Relaxed structures: RhSBr

In RhSBr, every Rh atom was replaced by Co or Lu. Each began in the structure of RhSBr, and the atoms and the lattice relaxed within its symmetry.

CoSBr (Pmmn), held on the lattice of RhSBr, relaxed in rev-vdW-DF2 (VASP):
{"group": "Pmmn", "origin": 2, "cell": {"a": 3.565, "b": 4.634, "c": 7.93}, "sites": [["Br", "2a", 0.25, 0.25, 0.3287], ["Co", "2b", 0.25, 0.75, 0.8803], ["S", "2a", 0.25, 0.25, 0.9427]]}
